Relaxed structures: TiNbNi2Zn2

The outermost plane of Ni on both faces of a (10-10) film of TiNbNi2Zn2 was replaced by Co, Pd or Pt. The film has 24 atoms in its cell. They relaxed, at the in-plane lattice that an earlier step gave it.

A (10-10) film of TiNbNi2Zn2, about 15 Å thick, relaxed in PBEsol:
24
Lattice="4.2299 0 0 0 5.0868 0 0 0 26.4316" pbc="T T F"
Zn 0 3.964 6.39
Ni 0 1.39 6.624
Nb 2.115 2.552 7.595
Ti 2.115 0.029 7.87
Ni 0 3.841 8.911
Zn 0 1.31 8.976
Ni 2.115 1.279 10.162
Zn 2.115 3.8 10.152
Nb 0 2.542 11.409
Ti 0 5.085 11.373
Zn 2.115 1.21 12.603
Ni 2.115 3.777 12.601
Ni 0 1.31 13.831
Zn 0 3.877 13.828
Nb 2.115 2.544 15.023
Ti 2.115 0.001 15.058
Zn 0 1.287 16.28
Ni 0 3.808 16.269
Ni 2.115 1.246 17.52
Zn 2.115 3.777 17.455
Ti 0 5.058 18.562
Nb 0 2.535 18.836
Ni 2.115 3.697 19.808
Zn 2.115 1.123 20.042

A (10-10) film of TiNbNi2Zn2, about 15 Å thick, relaxed in r2SCAN:
24
Lattice="4.2299 0 0 0 5.0868 0 0 0 26.4316" pbc="T T F"
Zn 0 3.991 6.319
Ni 0 1.411 6.559
Nb 2.115 2.565 7.505
Ti 2.115 0.036 7.834
Zn 0 1.335 8.93
Ni 0 3.859 8.865
Ni 2.115 1.271 10.136
Zn 2.115 3.787 10.116
Ti 0 5.083 11.347
Nb 0 2.539 11.395
Zn 2.115 1.199 12.602
Ni 2.115 3.772 12.589
Ni 0 1.315 13.843
Zn 0 3.888 13.83
Nb 2.115 2.547 15.036
Ti 2.115 0.004 15.084
Zn 0 1.3 16.316
Ni 0 3.816 16.296
Zn 2.115 3.752 17.501
Ni 2.115 1.228 17.566
Ti 0 5.051 18.598
Nb 0 2.522 18.927
Ni 2.115 3.676 19.873
Zn 2.115 1.096 20.112

A (10-10) film of TiNbNi2Zn2, about 15 Å thick, with Co for the outermost Ni, spin-polarized, relaxed in PBEsol:
24
Lattice="4.2299 0 0 0 5.0868 0 0 0 26.6536" pbc="T T F"
Zn 0 4.05 6.5
Co 0 1.477 6.782
Nb 2.115 2.545 7.652
Ti 2.115 0.061 7.993
Ni 0 3.841 9.005
Zn 0 1.327 9.103
Zn 2.115 3.779 10.246
Ni 2.115 1.272 10.286
Nb 0 2.533 11.529
Ti 0 5.079 11.451
Zn 2.115 1.186 12.723
Ni 2.115 3.764 12.704
Ni 0 1.323 13.95
Zn 0 3.9 13.93
Nb 2.115 2.553 15.124
Ti 2.115 0.008 15.203
Zn 0 1.308 16.408
Ni 0 3.814 16.368
Ni 2.115 1.246 17.649
Zn 2.115 3.76 17.55
Ti 0 5.026 18.66
Nb 0 2.541 19.001
Co 2.115 3.61 19.872
Zn 2.115 1.037 20.154

A (10-10) film of TiNbNi2Zn2, about 15 Å thick, with Co for the outermost Ni, spin-polarized, relaxed in r2SCAN (doubtful):
24
Lattice="4.2299 0 0 0 5.0868 0 0 0 26.6536" pbc="T T F"
Zn 0 3.913 6.398
Co 0 1.349 6.649
Nb 2.115 2.53 7.546
Ti 2.115 0.039 7.929
Ni 0 3.877 8.954
Zn 0 1.368 9.052
Zn 2.115 3.748 10.201
Ni 2.115 1.248 10.263
Ti 0 5.072 11.418
Nb 0 2.526 11.529
Zn 2.115 1.16 12.722
Ni 2.115 3.748 12.686
Zn 0 3.927 13.931
Ni 0 1.339 13.967
Nb 2.115 2.561 15.125
Ti 2.115 0.015 15.236
Ni 0 3.839 16.39
Zn 0 1.339 16.452
Zn 2.115 3.719 17.601
Ni 2.115 1.21 17.7
Ti 0 5.047 18.725
Nb 0 2.556 19.108
Co 2.115 3.738 20.005
Zn 2.115 1.173 20.256

A (10-10) film of TiNbNi2Zn2, about 15 Å thick, with Pd for the outermost Ni, relaxed in PBEsol:
24
Lattice="4.2299 0 0 0 5.0868 0 0 0 26.6536" pbc="T T F"
Zn 0 3.827 6.463
Pd 0 1.259 6.56
Nb 2.115 2.555 7.835
Ti 2.115 5.067 7.932
Ni 0 3.811 9.024
Zn 0 1.255 9.079
Ni 2.115 1.277 10.268
Zn 2.115 3.832 10.284
Nb 0 2.545 11.503
Ti 0 5.085 11.507
Zn 2.115 1.234 12.711
Ni 2.115 3.792 12.721
Ni 0 1.295 13.932
Zn 0 3.853 13.942
Ti 2.115 0.001 15.147
Nb 2.115 2.541 15.15
Zn 0 1.255 16.369
Ni 0 3.81 16.386
Ni 2.115 1.276 17.629
Zn 2.115 3.832 17.575
Ti 0 0.02 18.722
Nb 0 2.532 18.819
Pd 2.115 3.828 20.093
Zn 2.115 1.26 20.191

A (10-10) film of TiNbNi2Zn2, about 15 Å thick, with Pd for the outermost Ni, relaxed in r2SCAN:
24
Lattice="4.2299 0 0 0 5.0868 0 0 0 26.6536" pbc="T T F"
Zn 0 3.827 6.393
Pd 0 1.255 6.481
Nb 2.115 2.565 7.775
Ti 2.115 5.063 7.881
Zn 0 1.259 9.033
Ni 0 3.816 8.982
Ni 2.115 1.275 10.239
Zn 2.115 3.833 10.252
Nb 0 2.545 11.484
Ti 0 5.085 11.491
Zn 2.115 1.233 12.708
Ni 2.115 3.791 12.71
Ni 0 1.296 13.943
Zn 0 3.854 13.945
Ti 2.115 0.001 15.162
Nb 2.115 2.542 15.17
Zn 0 1.254 16.401
Ni 0 3.811 16.414
Zn 2.115 3.828 17.62
Ni 2.115 1.271 17.671
Ti 0 0.024 18.773
Nb 0 2.522 18.879
Pd 2.115 3.832 20.172
Zn 2.115 1.26 20.261

A (10-10) film of TiNbNi2Zn2, about 15 Å thick, with Pt for the outermost Ni, relaxed in PBEsol:
24
Lattice="4.2299 0 0 0 5.0868 0 0 0 26.6536" pbc="T T F"
Zn 0 3.88 6.432
Pt 0 1.307 6.599
Nb 2.115 2.533 7.765
Ti 2.115 5.078 7.933
Ni 0 3.824 9.023
Zn 0 1.272 9.107
Ni 2.115 1.28 10.265
Zn 2.115 3.82 10.264
Nb 0 2.55 11.514
Ti 0 5.084 11.502
Zn 2.115 1.225 12.709
Ni 2.115 3.786 12.714
Ni 0 1.3 13.94
Zn 0 3.862 13.945
Nb 2.115 2.537 15.14
Ti 2.115 0.003 15.152
Zn 0 1.267 16.389
Ni 0 3.806 16.389
Zn 2.115 3.814 17.547
Ni 2.115 1.262 17.63
Ti 0 0.009 18.72
Nb 0 2.554 18.888
Pt 2.115 3.78 20.054
Zn 2.115 1.207 20.221

A (10-10) film of TiNbNi2Zn2, about 15 Å thick, with Pt for the outermost Ni, relaxed in r2SCAN:
24
Lattice="4.2299 0 0 0 5.0868 0 0 0 26.6536" pbc="T T F"
Zn 0 3.913 6.361
Pt 0 1.335 6.526
Nb 2.115 2.55 7.681
Ti 2.115 5.085 7.899
Ni 0 3.844 8.983
Zn 0 1.296 9.06
Ni 2.115 1.277 10.237
Zn 2.115 3.813 10.231
Nb 0 2.551 11.498
Ti 0 5.084 11.48
Zn 2.115 1.219 12.706
Ni 2.115 3.783 12.703
Zn 0 3.868 13.947
Ni 0 1.304 13.951
Ti 2.115 0.003 15.174
Nb 2.115 2.536 15.155
Zn 0 1.274 16.423
Ni 0 3.809 16.417
Zn 2.115 3.791 17.594
Ni 2.115 1.243 17.67
Ti 0 0.002 18.755
Nb 0 2.537 18.972
Pt 2.115 3.751 20.128
Zn 2.115 1.173 20.293
